Crystal record: Y4ZrNi25 (Cmmm)

The starting structure is Materials Project mp-1216356.

VASP relaxed the atoms and the lattice in PBE, with PBE PAW potentials (Ni_pv, Y_sv, Zr_sv), a 520 eV cutoff, Gaussian smearing of 0.1 eV and 7×5×5 k-points along the computed cell's own vectors. The spins are collinear and spin–orbit coupling is left out, so no moment has an orbital part. An atom's moment is the part within a sphere round it, so the atoms' moments needn't add up to the cell's. In a test, a search of spin orders like the one below ended with antiparallel spins for three in four known antiferromagnets, and with parallel ones for seven in eight ferromagnets.

Computing times, on virtual CPUs of a shared Intel Xeon server
Method | k-points | Work | Runs | Total CPU time
PBE (VASP) | 7×5×5 | 1 cell of 30 atoms, relaxed | 4 | 64 h
A total includes any relaxation, mostly from another method's geometry, and further runs for band edges, spin states, other properties or references, whose cells and meshes can differ.

The PBE formation energy is against the pure elements, each relaxed by the same method, and has no fitted corrections. In a test on known compounds, such values lay typically 0.05 eV per atom from measured enthalpies, and over 0.18 in one case of ten. It doesn't show whether the crystal is stable against other compounds.

The crystal is orthorhombic (Cmmm). Its 30-atom cell in fractional coordinates:
a, b, c = 3.95, 4.844, 21.093 Å; α, β, γ = 83.41°, 90°, 90°
Ni 0 0.4358 0.1284
Ni 0 0.8341 0.3318
Ni 0 0.2333 0.5334
Ni 0 0.6324 0.7352
Ni 0 0.0317 0.9366
Ni 0 0.9683 0.0634
Ni 0 0.3676 0.2648
Ni 0 0.7667 0.4666
Ni 0 0.1659 0.6682
Ni 0 0.5642 0.8716
Ni 0.5 0 0
Ni 0.5 0.4012 0.1976
Ni 0.5 0.8005 0.3991
Ni 0.5 0.1995 0.6009
Ni 0.5 0.5988 0.8024
Ni 0.5 0.6983 0.0965
Ni 0.5 0.1009 0.2982
Ni 0.5 0.5 0.5
Ni 0.5 0.8991 0.7018
Ni 0.5 0.3017 0.9035
Ni 0.5 0.2052 0.0965
Ni 0.5 0.6009 0.2982
Ni 0.5 0 0.5
Ni 0.5 0.3991 0.7018
Ni 0.5 0.7948 0.9035
Y 0 0.9012 0.1976
Y 0 0.3004 0.3992
Y 0 0.6996 0.6008
Y 0 0.0988 0.8024
Zr 0 0.5 0

Spin moments in μB, in the same order of atoms:
PBE: 0.26 0.31 0.32 0.31 0.25 0.25 0.31 0.32 0.31 0.26 0.36 0.36 0.39 0.39 0.36 0.35 0.40 0.41 0.40 0.35 0.35 0.40 0.41 0.40 0.35 −0.07 −0.08 −0.08 −0.07 −0.08

Net spin moment of the 30-atom cell: PBE gives 7.61 μB
Formation energy: PBE gives −0.321 eV/atom
Volume: PBE gives 13.36 Å³ per atom

In PBE the state given has parallel spins, and no gap or one of under 0.1 eV. Its spins started with sizes of 1.5 μB on Ni. The crystal was first relaxed from a start with parallel spins, and two other patterns of signs were then tried at that geometry. The first state is the one given. The nearest other had no atom with a moment of 0.1 μB or more, with a net moment of 0.00 μB for this cell, and lay 8 meV per atom of Ni above it. So small a difference leaves the true order open. The relaxation kept the symmetry of the atoms and their starting spins. Any distortions of under 0.02 Å were then averaged out.